Relaxed structures: PbAl2TiO6

Films of PbAl2TiO6 with (001) faces were cut to different thicknesses. Each has the bulk's composition, and bare surfaces. Indices refer to the conventional cell of the ordered crystal (C2/c). The in-plane lattice was held at the bulk's, and all atoms relaxed.

PbAl2TiO6 (C2/c), relaxed in PBEsol:
{"group": "C2/c", "cell": {"a": 8.738, "b": 11.031, "c": 6.135, "beta": 115.24}, "sites": [["Al", "8f", 0.1255, 0.4288, 0.6643], ["O", "8f", 0.0919, 0.2761, 0.5371], ["O", "8f", 0.1183, 0.4539, 0.9541], ["O", "8f", 0.1391, 0.088, 0.204], ["Pb", "4e", 0, 0.107, 0.75], ["Ti", "4e", 0, 0.1995, 0.25]]}

PbAl2TiO6 (C2/c), relaxed in r2SCAN:
{"group": "C2/c", "cell": {"a": 8.72, "b": 11.067, "c": 6.14, "beta": 115.16}, "sites": [["Al", "8f", 0.1254, 0.4291, 0.6638], ["O", "8f", 0.0908, 0.2777, 0.5359], ["O", "8f", 0.1182, 0.4551, 0.9528], ["O", "8f", 0.1396, 0.0887, 0.205], ["Pb", "4e", 0, 0.1064, 0.75], ["Ti", "4e", 0, 0.2005, 0.25]]}

PbAl2TiO6 (C2/c), relaxed in r2SCAN+rVV10:
{"group": "C2/c", "cell": {"a": 8.693, "b": 11.009, "c": 6.137, "beta": 115.34}, "sites": [["Al", "8f", 0.126, 0.4292, 0.6649], ["O", "8f", 0.0927, 0.2773, 0.537], ["O", "8f", 0.1185, 0.4543, 0.9538], ["O", "8f", 0.1387, 0.0878, 0.2033], ["Pb", "4e", 0, 0.1075, 0.75], ["Ti", "4e", 0, 0.2003, 0.25]]}

The (001) surface of PbAl2TiO6 (C2/c), 5.5 Å film, relaxed in HSE06:
20
Lattice="7.0534 -0.0286 0 -1.642 6.8597 0 0 0 18.1376" pbc="T T F"
O 0.315 6.361 7.012
Pb -0.207 1.948 7.109
O 4.683 4.571 7.103
O 4.589 1.754 7.58
O 2.219 2.316 7.725
Al -1.055 5.491 7.82
Ti 3.019 0.685 7.858
Al 3.749 3.357 7.901
O 6.953 0.097 8.604
O -0.194 4.081 8.648
O 3.434 0.009 9.489
O 3.341 3.964 9.533
Al 6.544 0.704 10.237
Ti 0.221 3.405 10.28
Al 2.652 5.458 10.317
O 1.021 1.774 10.413
O 5.704 2.307 10.557
Pb 3.447 2.142 11.028
O 3.968 6.349 11.035
O 1.283 4.588 11.126

The (001) surface of PbAl2TiO6 (C2/c), 5.5 Å film, relaxed in PBEsol:
20
Lattice="7.0361 -0.0001 0 -1.6104 6.8493 0 0 0 18.1376" pbc="T T F"
O 0.363 6.345 6.978
Pb -0.209 2.024 7.124
O 4.713 4.555 7.102
O 4.566 1.748 7.617
O 2.187 2.348 7.707
Al -1.01 5.483 7.801
Ti 2.978 0.703 7.866
Al 3.74 3.367 7.914
O 6.97 0.13 8.593
O -0.125 4.071 8.619
O 3.374 0.029 9.519
O 3.314 3.97 9.545
Al 6.544 0.734 10.223
Ti 0.27 3.398 10.271
Al 2.648 5.467 10.337
O 1.062 1.752 10.43
O 5.719 2.353 10.521
Pb 3.457 2.077 11.014
O 3.961 6.394 11.035
O 1.275 4.605 11.16

The (001) surface of PbAl2TiO6 (C2/c), 5.5 Å film, relaxed in r2SCAN:
20
Lattice="7.0455 -0.0193 0 -1.6312 6.8541 0 0 0 18.1376" pbc="T T F"
O 0.336 6.343 6.989
Pb -0.216 1.999 7.102
O 4.683 4.566 7.114
O 4.572 1.759 7.618
O 2.191 2.335 7.713
Al -1.039 5.489 7.806
Ti 2.992 0.691 7.867
Al 3.73 3.364 7.914
O 6.972 0.113 8.592
O -0.162 4.078 8.621
O 3.404 0.014 9.516
O 3.315 3.96 9.545
Al 6.557 0.709 10.224
Ti 0.25 3.401 10.27
Al 2.65 5.457 10.331
O 1.05 1.757 10.424
O 5.715 2.314 10.52
Pb 3.458 2.093 11.036
O 3.973 6.361 11.024
O 1.275 4.603 11.149

The (001) surface of PbAl2TiO6 (C2/c), 5.5 Å film, relaxed in r2SCAN+rVV10:
20
Lattice="7.0138 -0.0112 0 -1.6161 6.8251 0 0 0 18.1376" pbc="T T F"
O 0.354 6.308 6.978
Pb -0.221 2.012 7.095
O 4.662 4.551 7.116
O 4.546 1.752 7.636
O 2.164 2.335 7.709
Al -1.024 5.465 7.798
Ti 2.966 0.691 7.875
Al 3.703 3.357 7.92
O 6.957 0.127 8.585
O -0.145 4.06 8.61
O 3.377 0.02 9.528
O 3.289 3.941 9.552
Al 6.543 0.711 10.218
Ti 0.265 3.388 10.262
Al 2.639 5.439 10.339
O 1.067 1.744 10.429
O 5.7 2.316 10.501
Pb 3.452 2.067 11.042
O 3.968 6.342 11.021
O 1.262 4.596 11.16

The (001) surface of PbAl2TiO6 (C2/c), 8.3 Å film, relaxed in HSE06:
30
Lattice="7.0534 -0.0286 0 -1.642 6.8597 0 0 0 20.9122" pbc="T T F"
O 4.626 4.679 6.951
O 4.529 1.685 7.131
O -0.256 6.83 7.269
Ti 3.117 0.592 7.673
Pb -0.02 2.031 7.714
Al 3.917 3.301 7.714
O 2.364 2.317 7.991
Al 5.655 5.606 8.018
O -0.257 4.572 8.834
O 2.103 6.574 9.065
O 4.739 6.567 9.28
O 4.002 3.879 9.371
Al 3.357 5.404 9.994
O 0.142 2.2 10.074
Pb 2.762 1.972 10.456
Ti 0.192 4.008 10.456
O 1.941 4.47 10.838
Al 6.611 0.579 10.918
O 1.19 0.329 11.541
O 4.153 5.827 11.632
O 5.184 1.532 11.847
O -0.46 4.316 12.078
O 2.335 2.281 12.921
Al 5.298 5.155 12.894
Al 1.733 0.544 13.199
Ti 4.187 1.943 13.24
Pb 2.068 4.667 13.198
O 4.396 3.77 13.643
O 3.446 0.318 13.781
O -1.089 6.398 13.961

The (001) surface of PbAl2TiO6 (C2/c), 8.3 Å film, relaxed in PBEsol:
30
Lattice="7.0361 -0.0001 0 -1.6104 6.8493 0 0 0 20.9122" pbc="T T F"
O 4.611 4.716 6.937
O 4.543 1.703 7.12
O -0.232 6.838 7.256
Ti 3.109 0.616 7.664
Pb -0.037 2.035 7.747
Al 3.929 3.32 7.714
O 2.366 2.339 7.998
Al 5.664 5.631 8.004
O -0.217 4.552 8.802
O 2.119 6.596 9.081
O 4.752 6.591 9.277
O 4.054 3.88 9.387
Al 3.374 5.414 9.988
O 0.153 2.196 10.098
Pb 2.79 1.961 10.456
Ti 0.204 4.01 10.456
O 1.958 4.474 10.814
Al 6.598 0.602 10.924
O 1.211 0.292 11.526
O 4.157 5.84 11.635
O 5.16 1.554 11.831
O -0.421 4.295 12.11
O 2.325 2.288 12.914
Al 5.301 5.173 12.908
Al 1.728 0.541 13.198
Ti 4.172 1.958 13.249
Pb 2.071 4.696 13.165
O 4.387 3.787 13.656
O 3.442 0.313 13.793
O -1.085 6.407 13.975

The (001) surface of PbAl2TiO6 (C2/c), 8.3 Å film, relaxed in r2SCAN:
30
Lattice="7.0455 -0.0193 0 -1.6312 6.8541 0 0 0 20.9122" pbc="T T F"
O 4.62 4.698 6.957
O 4.554 1.7 7.152
O -0.247 6.843 7.262
Ti 3.124 0.599 7.673
Pb -0.014 2.076 7.704
Al 3.927 3.314 7.727
O 2.373 2.339 7.991
Al 5.659 5.631 8.012
O -0.236 4.576 8.811
O 2.109 6.565 9.081
O 4.741 6.57 9.28
O 4.029 3.878 9.392
Al 3.363 5.403 10.005
O 0.147 2.199 10.067
Pb 2.777 1.963 10.456
Ti 0.188 4.014 10.456
O 1.945 4.468 10.845
Al 6.608 0.586 10.907
O 1.199 0.305 11.52
O 4.155 5.831 11.633
O 5.19 1.541 11.831
O -0.457 4.298 12.101
O 2.319 2.27 12.922
Al 5.279 5.153 12.9
Al 1.725 0.534 13.185
Ti 4.184 1.937 13.239
Pb 2.027 4.654 13.208
O 4.379 3.77 13.65
O 3.44 0.293 13.76
O -1.095 6.396 13.956

The (001) surface of PbAl2TiO6 (C2/c), 8.3 Å film, relaxed in r2SCAN+rVV10:
30
Lattice="7.0138 -0.0112 0 -1.6161 6.8251 0 0 0 20.9122" pbc="T T F"
O 4.586 4.697 6.96
O 4.538 1.697 7.152
O -0.239 6.82 7.253
Ti 3.112 0.596 7.673
Pb -0.014 2.09 7.712
Al 3.911 3.307 7.733
O 2.363 2.336 8.003
Al 5.638 5.622 8.007
O -0.221 4.555 8.797
O 2.104 6.534 9.086
O 4.728 6.553 9.281
O 4.041 3.858 9.402
Al 3.356 5.381 10.006
O 0.155 2.193 10.073
Pb 2.779 1.948 10.456
Ti 0.183 4.005 10.456
O 1.94 4.446 10.839
Al 6.583 0.589 10.906
O 1.209 0.282 11.511
O 4.14 5.811 11.631
O 5.174 1.545 11.827
O -0.445 4.272 12.115
O 2.306 2.265 12.909
Al 5.255 5.138 12.905
Al 1.715 0.535 13.179
Ti 4.172 1.934 13.239
Pb 2.002 4.634 13.2
O 4.36 3.76 13.659
O 3.426 0.293 13.76
O -1.099 6.386 13.953

The (001) surface of PbAl2TiO6 (C2/c), 11.1 Å film, relaxed in HSE06:
40
Lattice="7.0534 -0.0286 0 -1.642 6.8597 0 0 0 23.6868" pbc="T T F"
O 4.668 4.572 7.016
O 4.691 1.553 7.174
O -0.088 6.683 7.234
Ti 3.261 0.465 7.695
Pb 0.157 1.881 7.7
Al 4.064 3.149 7.779
O 2.525 2.165 8.049
Al -1.26 5.52 7.987
O -0.125 4.374 8.708
O 2.24 6.409 9.073
O 4.923 6.42 9.28
O 4.193 3.683 9.473
Al 3.45 5.257 9.966
O 0.257 2.029 10.055
Ti 0.214 3.852 10.367
Pb 3.068 1.857 10.586
O 1.987 4.17 10.673
Al 6.578 0.567 10.922
O 4.04 5.877 11.547
O 5.321 1.642 11.761
O -0.462 4.493 11.925
O 0.82 0.258 12.14
Al 5.335 5.539 12.765
O 2.873 1.965 13.014
Pb 1.792 4.278 13.101
Ti 4.646 2.283 13.32
O 4.603 4.106 13.632
Al 1.41 0.878 13.721
O 0.667 2.452 14.214
O 5.348 6.546 14.407
O 0.978 6.585 14.613
O 4.985 1.76 14.979
O 2.334 3.97 15.638
Al 6.12 0.614 15.7
Al 0.796 2.986 15.908
Pb 4.702 4.254 15.987
Ti 1.598 5.669 15.992
O 0.169 4.582 16.513
O 3.306 6.311 16.453
O 0.192 1.563 16.671

The (001) surface of PbAl2TiO6 (C2/c), 11.1 Å film, relaxed in PBEsol:
40
Lattice="7.0361 -0.0001 0 -1.6104 6.8493 0 0 0 23.6868" pbc="T T F"
O 4.649 4.614 7.01
O 4.711 1.577 7.17
O -0.063 6.699 7.223
Ti 3.257 0.496 7.695
Pb 0.147 1.885 7.713
Al 4.081 3.174 7.79
Al -1.236 5.524 7.974
O 2.532 2.192 8.069
O -0.084 4.364 8.666
O 2.249 6.444 9.104
O 4.934 6.447 9.281
O 4.246 3.695 9.493
Al 3.464 5.268 9.973
O 0.286 2.029 10.061
Ti 0.229 3.856 10.351
Pb 3.077 1.859 10.595
O 2.007 4.184 10.655
Al 6.565 0.597 10.919
O 4.041 5.901 11.556
O 5.312 1.674 11.757
O -0.44 4.477 11.93
O 0.832 0.25 12.13
Al 5.343 5.554 12.768
O 2.865 1.967 13.032
Pb 1.796 4.292 13.092
Ti 4.643 2.295 13.335
O 4.587 4.122 13.625
Al 1.408 0.883 13.714
O 0.626 2.456 14.194
O 5.365 6.553 14.406
O 1.013 6.556 14.583
O 4.956 1.787 15.02
O 2.341 3.959 15.618
Al 6.109 0.627 15.713
Al 0.791 2.977 15.897
Pb 4.726 4.266 15.973
Ti 1.615 5.655 15.992
O 0.162 4.574 16.517
O 3.325 6.301 16.463
O 0.223 1.537 16.677

The (001) surface of PbAl2TiO6 (C2/c), 11.1 Å film, relaxed in r2SCAN:
40
Lattice="7.0455 -0.0193 0 -1.6312 6.8541 0 0 0 23.6868" pbc="T T F"
O 4.668 4.572 7.043
O 4.733 1.549 7.221
O -0.083 6.699 7.241
Ti 3.277 0.46 7.712
Pb 0.19 1.944 7.655
Al 4.092 3.144 7.821
Al -1.247 5.532 7.992
O 2.547 2.178 8.064
O -0.09 4.379 8.68
O 2.25 6.382 9.098
O 4.926 6.387 9.308
O 4.239 3.658 9.521
O 0.243 2.014 10.012
Al 3.466 5.23 9.99
Ti 0.199 3.838 10.356
Pb 3.07 1.814 10.615
O 1.989 4.144 10.666
Al 6.57 0.566 10.905
O 4.029 5.872 11.574
O 5.326 1.647 11.756
O -0.464 4.491 11.931
O 0.833 0.266 12.113
Al 5.338 5.553 12.782
O 2.874 1.994 13.021
Pb 1.793 4.324 13.072
Ti 4.663 2.3 13.331
Al 1.396 0.908 13.697
O 4.62 4.125 13.674
O 0.623 2.48 14.165
O 5.351 6.586 14.379
O 0.981 6.61 14.588
O 4.953 1.759 15.007
O 2.315 3.96 15.623
Al 6.109 0.606 15.695
Al 0.771 2.994 15.866
Pb 4.672 4.194 16.032
Ti 1.586 5.678 15.975
O 3.314 6.293 16.445
O 0.129 4.589 16.466
O 0.195 1.566 16.643

The (001) surface of PbAl2TiO6 (C2/c), 11.1 Å film, relaxed in r2SCAN+rVV10:
40
Lattice="7.0138 -0.0112 0 -1.6161 6.8251 0 0 0 23.6868" pbc="T T F"
O 4.639 4.554 7.067
O -0.076 6.678 7.245
O 4.734 1.53 7.251
Pb 0.21 1.97 7.635
Ti 3.271 0.447 7.73
Al 4.091 3.122 7.855
Al -1.235 5.512 7.997
O 2.548 2.166 8.092
O -0.065 4.359 8.664
O 2.245 6.338 9.118
O 4.912 6.343 9.329
O 4.26 3.622 9.557
O 0.231 1.996 9.987
Al 3.465 5.191 10.006
Ti 0.186 3.813 10.347
Pb 3.055 1.778 10.639
O 1.981 4.103 10.662
Al 6.538 0.565 10.898
O 4.004 5.848 11.591
O 5.309 1.648 11.759
O -0.462 4.471 11.927
O 0.844 0.271 12.096
Al 5.323 5.543 12.789
O 2.866 2.016 13.025
Pb 1.792 4.342 13.048
Ti 4.661 2.306 13.339
Al 1.383 0.928 13.681
O 4.616 4.123 13.699
O 0.587 2.497 14.13
O 5.333 6.59 14.358
O 0.987 6.606 14.569
O 4.913 1.76 15.023
O 2.3 3.953 15.595
Al 6.082 0.608 15.69
Al 0.757 2.998 15.832
Ti 1.577 5.672 15.956
Pb 4.638 4.149 16.051
O 0.114 4.589 16.436
O 3.307 6.266 16.442
O 0.209 1.565 16.62
